Crystal record: Ba3Sr5Ge16 (Pm)

Ba3Sr5Ge16 was modelled from BaSi2 (Pnma) by replacing Si by Sn, then replacing 62.5% of the Ba by Sr in an ordered pattern, then replacing Sn by Ge.

Method
We optimised the atoms and lattice with plane-wave PBEsol in our DFT code, keeping the symmetry. We then ran the hybrid HSE06 (our DFT code) on the result. For comparison we relaxed it with the machine-learned potential PET-MAD-S 1.6.

Computing times, on virtual CPUs of a shared AMD EPYC server
Method | k-points | One run
PBEsol (our DFT code) | 3×4×3 | 2.5 min on 2 CPUs
r2SCAN (VASP) | 3×4×3 | not given
HISS (our DFT code) | 2×2×2 | 1.7 min on 4 CPUs
HSE06 (our DFT code) | 2×2×2 | 1.8 min on 4 CPUs
PET-MAD-S 1.6 | n/a | under 1 s on 1 CPU
One run is the wall time to compute the 24-atom cell from scratch, at fixed geometry with those k-points, plus any analysis of its bands, orbitals and charges, which differs between methods.

Structure
The crystal is monoclinic (Pm). Its primitive cell in POSCAR format:
Ba3Sr5Ge16
1.0
8.9304 0 -0.0116
0 6.5852 0
-0.023 0 11.1176
Ge Sr Ba
16 5 3
Direct
0.6935 0.25 0.953
0.3102 0.75 0.0419
0.8032 0.75 0.4558
0.1978 0.25 0.5496
0.924 0.25 0.1007
0.0801 0.75 0.8953
0.5681 0.75 0.5997
0.4274 0.25 0.4046
0.685 0.0568 0.1515
0.3198 0.9434 0.8433
0.8071 0.9439 0.6541
0.1869 0.0579 0.3506
0.1869 0.4421 0.3506
0.8071 0.5561 0.6541
0.3198 0.5566 0.8433
0.685 0.4432 0.1515
0.5199 0.25 0.6885
0.8499 0.25 0.4098
0.1436 0.75 0.5912
0.6497 0.75 0.9067
0.3533 0.25 0.0922
0.4782 0.75 0.3129
0.9821 0.75 0.185
0.0213 0.25 0.8143

Stability
At 0 K, PET-MAD-S 1.6 finds no imaginary vibration in a supercell of 48 atoms.

Properties
Band gap (eV): PBEsol gives 0.31, HSE06 gives 0.69
Formation energy (eV/atom): PBEsol gives −0.513, PET-MAD-S 1.6 gives −0.542
Volume per atom (Å³): PBEsol gives 27.24, PET-MAD-S 1.6 gives 28.37
Bulk modulus (GPa): PET-MAD-S 1.6 gives 34

In PBEsol the gap is indirect; the valence edge is mainly Ge p.